Relaxed structures: ZrO2

In ZrO2, one Zr atom in 8 was replaced by Mg, Ru or Au. All runs used one cell of 24 atoms, in which the atoms and the lattice relaxed.

Mg substituting for Zr in ZrO2 (P21/c), 1 in 8, spin-polarized, relaxed in HSE06:
24
Lattice="4.3309 -0.0006 5.1997 -5.2112 5.1608 0.0172 -5.2058 -5.1554 0.0138" pbc="T T T"
O -4.942 -1.259 0.131
O -5.04 3.952 0.113
O -8.166 1.494 0.734
O -3.025 1.602 0.752
Zr -6.481 -2.471 1.102
Zr -6.466 2.862 1.082
Zr -4.279 0.197 1.527
Mg 0.836 0.126 1.622
O -2.636 -1.019 1.886
O -2.714 4.103 1.931
O -5.839 1.321 2.468
O -0.706 1.305 2.521
O -5.464 -1.295 2.711
O -0.256 -1.338 2.726
O -3.419 -4.089 3.298
O -3.5 0.937 3.42
Zr -1.779 -0.195 3.708
Zr -6.993 -0.125 3.747
Zr 0.439 -2.762 4.064
Zr 0.506 2.382 4.101
O -3.064 3.554 4.412
O -3.059 -1.549 4.594
O -1.116 -3.792 5.032
O -1.08 1.277 5.105

Mg substituting for Zr in ZrO2 (P21/c), 1 in 8, spin-polarized, relaxed in PBEsol:
24
Lattice="4.3235 0.0046 5.1516 -5.2171 5.156 0.0346 -5.2101 -5.1491 0.0199" pbc="T T T"
O -4.984 -1.259 0.144
O -5.044 3.885 0.099
O -2.99 1.538 0.669
O -2.997 -3.586 0.787
Zr -6.513 -2.422 1.124
Zr -6.543 2.816 1.133
Mg 0.895 0.103 1.52
Zr -4.294 0.212 1.525
O -2.643 -0.98 1.892
O -2.67 4.096 1.913
O -5.845 1.301 2.493
O -0.685 1.318 2.534
O -5.43 -1.283 2.705
O -0.267 -1.349 2.713
O -3.361 -4.001 3.224
O -3.467 0.988 3.359
Zr -6.987 -0.174 3.7
Zr -1.765 -0.188 3.676
Zr 0.427 -2.793 4.092
Zr 0.422 2.395 4.085
O 2.079 -1.546 4.414
O -3.107 -1.539 4.535
O -1.153 -3.825 5.01
O -1.107 1.275 5.093

Mg substituting for Zr in ZrO2 (P21/c), 1 in 8, spin-polarized, relaxed in r2SCAN:
24
Lattice="4.3577 0.0104 5.1897 -5.2418 5.1722 0.0267 -5.2272 -5.1575 -0.006" pbc="T T T"
O -4.99 -1.263 0.136
O -5.078 3.924 0.11
O -2.981 1.517 0.635
O -8.211 1.513 0.788
Zr -6.522 -2.458 1.094
Zr -6.556 2.841 1.122
Zr -4.289 0.211 1.512
Mg 0.871 0.112 1.564
O -2.656 -1.005 1.911
O -2.749 4.048 1.97
O -5.849 1.32 2.472
O -0.681 1.317 2.531
O -5.483 -1.27 2.701
O -0.268 -1.339 2.731
O -3.363 -3.991 3.158
O -3.474 1.01 3.355
Zr -1.782 -0.174 3.702
Zr -7.007 -0.125 3.711
Zr 0.456 -2.772 4.081
Zr 0.473 2.417 4.099
O 2.116 -1.541 4.414
O -3.115 -1.489 4.614
O -1.121 -3.806 5.013
O -1.076 1.301 5.1

Mg substituting for Zr in ZrO2 (P21/c), 1 in 8, spin-polarized, relaxed in r2SCAN+D3(BJ):
24
Lattice="4.3477 0.0106 5.1745 -5.2277 5.1571 0.0252 -5.213 -5.1424 -0.008" pbc="T T T"
O -4.979 -1.261 0.133
O -5.063 3.912 0.107
O -2.96 1.494 0.616
O -8.185 1.5 0.78
Zr -6.506 -2.451 1.092
Zr -6.541 2.829 1.119
Zr -4.275 0.211 1.505
Mg 0.868 0.112 1.551
O -2.657 -1.013 1.916
O -2.754 4.023 1.969
O -5.83 1.316 2.465
O -0.673 1.311 2.525
O -5.471 -1.264 2.69
O -0.265 -1.332 2.721
O -3.341 -3.961 3.13
O -3.453 1.019 3.334
Zr -1.774 -0.172 3.691
Zr -6.99 -0.122 3.696
Zr 0.457 -2.763 4.07
Zr 0.472 2.413 4.085
O 2.106 -1.527 4.41
O -3.116 -1.471 4.61
O -1.115 -3.797 5
O -1.07 1.299 5.086

Ru substituting for Zr in ZrO2 (P21/c), 1 in 8, spin-polarized, relaxed in HSE06:
24
Lattice="4.3123 -0.0445 5.303 -5.1808 5.1895 -0.0325 -5.0798 -5.09 -0.0258" pbc="T T T"
O -4.878 -1.161 0.098
O -4.938 4.053 0.14
O -3.023 1.675 0.704
O -3.072 -3.546 0.787
Zr -6.387 -2.342 1.032
Zr -6.497 2.833 1.083
Zr -4.189 0.256 1.496
Ru 1.009 0.07 1.763
O -7.708 -0.878 1.851
O -2.54 -0.94 1.905
O -0.564 1.237 2.398
O -5.749 1.328 2.427
O -5.362 -1.294 2.737
O -0.136 -1.345 2.772
O 1.712 0.921 3.404
O -3.384 0.978 3.351
Zr -1.711 -0.183 3.724
Zr -6.847 -0.129 3.758
Zr 0.542 -2.843 4.201
Zr 0.499 2.402 4.153
O -2.943 -1.559 4.537
O -2.979 3.514 4.56
O -1.169 -3.715 4.968
O -1.066 1.328 5.088

Ru substituting for Zr in ZrO2 (P21/c), 1 in 8, spin-polarized, relaxed in PBEsol:
24
Lattice="4.2817 -0.0496 5.2609 -5.167 5.2032 -0.0184 -5.0607 -5.0979 -0.007" pbc="T T T"
O -4.843 -1.171 0.092
O -4.886 4.036 0.126
O -3.033 1.701 0.731
O -3.074 -3.524 0.828
Zr -6.373 -2.326 1.055
Zr -6.454 2.87 1.099
Zr -4.2 0.268 1.501
Ru 0.993 0.116 1.726
O -7.66 -0.857 1.829
O -2.52 -0.904 1.86
O -0.604 1.273 2.435
O -5.762 1.361 2.458
O -5.327 -1.278 2.725
O -0.115 -1.333 2.739
O -3.414 0.944 3.383
O 1.663 0.872 3.406
Zr -1.709 -0.186 3.706
Zr -6.829 -0.144 3.747
Zr 0.454 2.399 4.133
Zr 0.505 -2.85 4.171
O -2.921 -1.614 4.472
O -2.964 3.483 4.509
O -1.172 -3.771 4.996
O -1.103 1.308 5.101

Ru substituting for Zr in ZrO2 (P21/c), 1 in 8, spin-polarized, relaxed in r2SCAN:
24
Lattice="4.3193 -0.044 5.3189 -5.1895 5.2141 -0.0316 -5.0884 -5.1142 -0.0261" pbc="T T T"
O -4.879 -1.171 0.095
O -4.932 4.059 0.131
O -3.032 1.688 0.712
O -3.079 -3.548 0.799
Zr -6.399 -2.351 1.04
Zr -6.5 2.854 1.092
Zr -4.203 0.259 1.497
O -7.715 -0.884 1.847
Ru 1.01 0.084 1.757
O -2.54 -0.932 1.899
O -5.769 1.34 2.439
O -0.576 1.255 2.42
O -5.363 -1.295 2.742
O -0.132 -1.352 2.779
O 1.71 0.919 3.42
O -3.398 0.975 3.373
Zr -1.712 -0.183 3.737
Zr -6.857 -0.133 3.769
Zr 0.538 -2.855 4.209
Zr 0.491 2.414 4.164
O -2.942 -1.577 4.537
O -2.98 3.524 4.564
O -1.169 -3.748 4.999
O -1.077 1.328 5.111

Ru substituting for Zr in ZrO2 (P21/c), 1 in 8, spin-polarized, relaxed in r2SCAN+D3(BJ):
24
Lattice="4.3079 -0.044 5.303 -5.1758 5.2047 -0.0317 -5.0754 -5.1053 -0.0257" pbc="T T T"
O -4.862 -1.17 0.09
O -4.913 4.05 0.127
O -3.026 1.687 0.712
O -3.072 -3.54 0.8
Zr -6.382 -2.346 1.038
Zr -6.483 2.847 1.089
Zr -4.194 0.258 1.492
Ru 1.006 0.086 1.749
O -7.694 -0.881 1.838
O -2.534 -0.929 1.889
O -5.758 1.338 2.437
O -0.577 1.255 2.418
O -5.346 -1.29 2.73
O -0.129 -1.351 2.766
O 1.705 0.917 3.412
O -3.389 0.972 3.364
Zr -1.706 -0.183 3.726
Zr -6.838 -0.133 3.758
Zr 0.534 -2.849 4.195
Zr 0.487 2.411 4.152
O -2.934 -1.576 4.522
O -2.971 3.516 4.547
O -1.166 -3.747 4.993
O -1.078 1.323 5.102

Au substituting for Zr in ZrO2 (P21/c), 1 in 8, spin-polarized, relaxed in HSE06:
24
Lattice="4.3595 0.0054 5.353 -5.1752 5.2222 -0.0332 -5.0999 -5.1475 -0.1054" pbc="T T T"
O -4.884 -1.194 0.008
O -4.997 3.938 -0.006
O -3.095 -3.525 0.786
O -3.088 1.793 0.787
Zr -6.408 -2.355 0.937
Zr -6.493 2.844 1.023
Zr -4.194 0.245 1.446
O -2.474 -0.878 1.821
O -7.559 -0.793 1.762
Au 1.028 0.144 1.832
O -0.556 1.307 2.441
O -5.735 1.38 2.408
O -5.304 -1.293 2.645
O -0.081 -1.325 2.722
O -3.414 0.928 3.379
Zr -1.702 -0.155 3.711
Zr -6.796 -0.144 3.71
O 1.735 0.922 3.702
Zr 0.554 -2.844 4.173
Zr 0.492 2.495 4.222
O -2.895 -1.593 4.461
O -2.953 3.502 4.525
O -1.125 -3.752 4.963
O -1.042 1.314 5.116

Au substituting for Zr in ZrO2 (P21/c), 1 in 8, spin-polarized, relaxed in PBEsol:
24
Lattice="4.3348 -0.0005 5.3174 -5.153 5.2349 -0.033 -5.0824 -5.1643 -0.0898" pbc="T T T"
O -4.85 -1.193 -0.001
O -4.95 3.97 0.006
O -3.094 -3.498 0.806
O -3.099 1.842 0.822
Zr -6.377 -2.357 0.949
Zr -6.46 2.852 1.028
Zr -4.187 0.253 1.437
O -7.503 -0.768 1.731
O -2.456 -0.846 1.776
Au 1.015 0.142 1.805
O -0.575 1.308 2.439
O -5.736 1.382 2.419
O -5.283 -1.306 2.627
O -0.087 -1.356 2.692
O -3.426 0.887 3.39
Zr -1.692 -0.17 3.694
Zr -6.779 -0.145 3.706
O 1.689 0.873 3.735
Zr 0.539 -2.865 4.151
Zr 0.483 2.478 4.183
O -2.872 -1.643 4.404
O -2.914 3.467 4.465
O -1.134 -3.778 4.968
O -1.057 1.312 5.102

Au substituting for Zr in ZrO2 (P21/c), 1 in 8, spin-polarized, relaxed in r2SCAN:
24
Lattice="4.3666 0.0032 5.3628 -5.179 5.2494 -0.0393 -5.1082 -5.1787 -0.1034" pbc="T T T"
O -4.882 -1.2 0
O -4.986 3.97 -0.004
O -3.105 -3.519 0.799
O -3.105 1.828 0.809
Zr -6.413 -2.372 0.943
Zr -6.492 2.858 1.025
Zr -4.201 0.246 1.44
O -7.548 -0.782 1.743
O -2.467 -0.861 1.798
Au 1.026 0.143 1.822
O -5.753 1.384 2.416
O -0.571 1.315 2.451
O -5.305 -1.307 2.643
O -0.083 -1.35 2.72
O -3.431 0.907 3.4
Zr -1.7 -0.161 3.719
Zr -6.806 -0.144 3.719
O 1.717 0.897 3.736
Zr 0.554 -2.865 4.18
Zr 0.497 2.499 4.217
O -2.883 -1.63 4.443
O -2.933 3.495 4.507
O -1.127 -3.783 4.988
O -1.048 1.319 5.127

Au substituting for Zr in ZrO2 (P21/c), 1 in 8, spin-polarized, relaxed in r2SCAN+D3(BJ):
24
Lattice="4.3527 -0.0006 5.3317 -5.1564 5.2508 -0.0477 -5.0867 -5.1807 -0.1034" pbc="T T T"
O -4.855 -1.2 -0.016
O -4.952 3.976 -0.02
O -3.105 -3.49 0.823
O -3.113 1.866 0.83
Zr -6.387 -2.373 0.934
Zr -6.456 2.857 1.009
Zr -4.182 0.246 1.419
O -7.499 -0.752 1.7
O -2.435 -0.829 1.749
Au 1.023 0.152 1.813
O -0.572 1.32 2.445
O -5.736 1.387 2.405
O -5.274 -1.31 2.608
O -0.073 -1.357 2.692
O -3.434 0.871 3.398
Zr -1.687 -0.163 3.691
Zr -6.773 -0.145 3.69
O 1.678 0.847 3.767
Zr 0.552 -2.867 4.153
Zr 0.495 2.498 4.183
O -2.845 -1.672 4.375
O -2.892 3.458 4.443
O -1.12 -3.797 4.975
O -1.045 1.311 5.102
